Crystal record: LaPt4CuGa2 (R-3m)

The starting structure is a calculated one from the Alexandria database (agm004789799).

We optimised the atoms and lattice with plane-wave r2SCAN in our DFT code, keeping the symmetry. We then ran the hybrid HSE06 (our DFT code) on the result. For comparison we relaxed it with PBEsol (our DFT code) and the machine-learned potential MACE-MPA-0.

Computing times, on virtual CPUs of a shared AMD EPYC server
Method | k-points | One run
r2SCAN (our DFT code) | 10×10×10 | 1.8 min on 1 CPU
r2SCAN (VASP) | 10×10×10 | not given
PBEsol (our DFT code) | 10×10×10 | 98 s on 1 CPU
r2SCAN+D3(BJ) (our DFT code) | 10×10×10 | 60 s on 1 CPU
HSE06 (our DFT code) | 10×10×10 | 62 s on 16 CPUs
MACE-MPA-0 | n/a | under 1 s on 1 CPU
One run is the wall time to compute the 8-atom cell from scratch, at fixed geometry with those k-points, plus any analysis of its bands, orbitals and charges, which differs between methods.

HSE06 tends to make a metal's bands too wide and its moments too large, so a GGA is often nearer to measurement. The density of states is a broadened average over interpolated bands, and can be 20% or more from the value at the Fermi level itself. The k-mesh alone can make changes of about 3% in the density of states, so its trend here is hardly resolved.

Trigonal, R-3m (No. 166, hexagonal axes), with a = 4.253 Å, c = 26.720 Å
Cu 3b (0, 0, 1/2)
Ga 6c (0, 0, 0.2362)
La 3a (0, 0, 0)
Pt 6c (0, 0, 0.1344), 6c (0, 0, 0.4055)

Method | Formation energy (eV/atom) | Bulk modulus (GPa) | Density of states within 0.4 eV of E_F (states/eV per atom) | Shear modulus (GPa)
r2SCAN | −0.782 | n/a | 0.40 | n/a
PBEsol | −0.700 | 146 | 0.43 | 38
MACE-MPA-0 | −0.725 | 126 | n/a | 31
HSE06 | n/a | n/a | 0.34 | n/a

At 0 K, PBEsol finds no imaginary vibration at the zone centre.